Monoclinic ScLaRu2O6 from first principles

This crystal was modelled from ScBiRu2O6 (C2/m; itself made from BiFeO3 by substitution) by replacing Bi by La.

Structure relaxed by r2SCAN in the program VASP. Relaxed separately: PBEsol (GPAW) and the machine-learned potential MACE-MPA-0.

Computing times, on virtual CPUs of a shared AMD EPYC server
Method | k-points | One run
r2SCAN (VASP) | 8×8×4 | not given
r2SCAN (GPAW) | 8×8×4 | 9.7 min on 8 CPUs
PBEsol (GPAW) | 8×8×4 | 3.8 min on 8 CPUs
mBEEF (VASP) | 8×8×4 | not given
rSCAN (VASP) | 8×8×4 | not given
MACE-MPA-0 | n/a | under 1 s on 1 CPU
PBEsol+DMFT (w2dynamics) | 10×10×4 | not given
One run is the wall time to compute the 10-atom cell from scratch, at fixed geometry with those k-points, plus any analysis of its bands, orbitals and charges, which differs between methods. DMFT's k-points and times are for primitive cells, which can have fewer atoms, and one run covers its bands and all the iterations of its loop.

A machine-learned potential finds that this structure, once disturbed, distorts and gains at least 299 meV per atom. The density of states is a broadened average over interpolated bands, and can be 20% or more from the value at the Fermi level itself.

The crystal is monoclinic (C2/m). Its primitive cell in extended XYZ format, in Å:
10
Lattice="2.561 -3.0543 -0.1671 2.561 3.0543 -0.1671 -0.5503 0 7.6485" pbc="T T T"
O 2.907 1.818 5.418
O 2.907 -1.818 5.418
O 2.561 0 -0.167
O 1.664 -1.818 1.897
O 1.664 1.818 1.897
O 2.286 0 3.657
Sc -0.275 0 3.824
Ru 1.982 0 5.51
Ru 2.589 0 1.805
La 0 0 0

At 0 K, MACE-MPA-0 finds it unstable, with imaginary vibration at the zone centre (down to 262i cm⁻¹).

Formation energy (eV/atom): r2SCAN gives −2.057, PBEsol gives −1.884, MACE-MPA-0 gives −1.912
Volume per atom (Å³): r2SCAN gives 11.91, PBEsol gives 11.61, MACE-MPA-0 gives 12.31
Bulk modulus (GPa): MACE-MPA-0 gives 173
Density of states at E_F (states/eV per atom): r2SCAN gives 0.49, PBEsol gives 0.48

It has no band gap in r2SCAN, and the states at the Fermi level are mainly Ru d. Dynamical mean-field theory (PBEsol+DMFT in w2dynamics; U = 4.8 eV and J = 0.62 eV on Ru d; a static U of 8 eV on O p; no 4f states) describes the paramagnet at 600 K. Such results depend on U and J, and some true Mott insulators stay metals. The paramagnet is a Fermi liquid. It has a mass enhancement of 1.5 and no large unscreened d moment.